Relaxed structures: Mn2STe

Shear strain was applied to Mn2STe between [0001] and [11-20]. The strain is the decrease of the right angle between them, in hundredths of a radian. Indices refer to the conventional cell of the ordered crystal (R3m). Only the atoms relaxed in the strained cells.

Mn2STe (R3m), +0.75% shear strain between [0001] and [11-20], spin-polarized, relaxed in PBE (VASP):
4
Lattice="-0.0078 -2.0852 -3.6117 -0.0156 -4.1705 0 -7.0191 2.0589 1.2039" pbc="T T T"
Mn -6.777 -4.199 -2.408
S -4.377 -4.186 -2.408
Mn -3.744 -2.102 -1.204
Te -0.958 -2.084 -1.204

Mn2STe (R3m), +1.5% shear strain between [0001] and [11-20], spin-polarized, relaxed in PBE (VASP):
4
Lattice="-0.0156 -2.0852 -3.6117 -0.0313 -4.1705 0 -7.0112 2.0325 1.2039" pbc="T T T"
Mn -6.793 -4.228 -2.408
S -4.393 -4.201 -2.408
Mn -3.752 -2.119 -1.204
Te -0.967 -2.083 -1.204

Mn2STe (R3m), +2.25% shear strain between [0001] and [11-20], spin-polarized, relaxed in PBE (VASP):
4
Lattice="-0.0235 -2.0852 -3.6117 -0.0469 -4.1705 0 -7.0034 2.0062 1.2039" pbc="T T T"
Mn -6.809 -4.256 -2.408
S -4.409 -4.217 -2.408
Mn -3.759 -2.136 -1.204
Te -0.974 -2.081 -1.204
